Computed properties of FeCoPtNi (R3m)

The starting structure is that of Ni3Fe (R-3m), with 1/3 of the Ni replaced by Co and 1/3 of the Ni replaced by Pt in one ordered arrangement.

Structure relaxed by PBE in a DFT program. Also run on that structure: r2SCAN. Relaxed separately: the machine-learned potential PET-OMat-S.

Computing times, on virtual CPUs of a shared Intel Xeon (Granite Rapids) server
Method | k-points | One run
PBE | 15×15×15 | 79 s on 12 CPUs
r2SCAN | 15×15×15 | 5.7 min on 2 CPUs
PET-OMat-S | n/a | under 1 s on 1 CPU
One run is the wall time to compute the 4-atom cell from scratch, at fixed geometry with those k-points, plus any analysis of its bands, orbitals and charges, which differs between methods.

The density of states is a broadened average over interpolated bands, and can be 20% or more from the value at the Fermi level itself. Bulk FeCoPtNi was computed with parallel spins. At its relaxed geometry under PBE, the lower of two antiparallel starts ends about 15 meV per magnetic atom higher, and no other order was tried.

Method | Formation energy (eV/atom) | Spin moment per atom (μB) | Volume per atom (Å³) | Density of states within 0.4 eV of E_F (states/eV per atom)
PBE | 0.016 | 1.34 | 12.67 | 1.21
PET-OMat-S | 0.001 | n/a | 12.56 | n/a
r2SCAN | n/a | 1.49 | n/a | 1.04

It has no band gap in PBE, and the states at the Fermi level are mainly Co d, Ni d and Fe d.

A sample of this composition has been made, with a cell that fits Fm-3m (Kitagawa, 2022).

At 0 K, PET-OMat-S finds almost no stiffness against one strain.

Trigonal, R3m (No. 160, hexagonal axes), with a = 2.641 Å, c = 25.159 Å
Fe 3a (0, 0, 0.0044)
Co 3a (0, 0, 0.7510)
Ni 3a (0, 0, 0.4947)
Pt 3a (0, 0, 0.2499)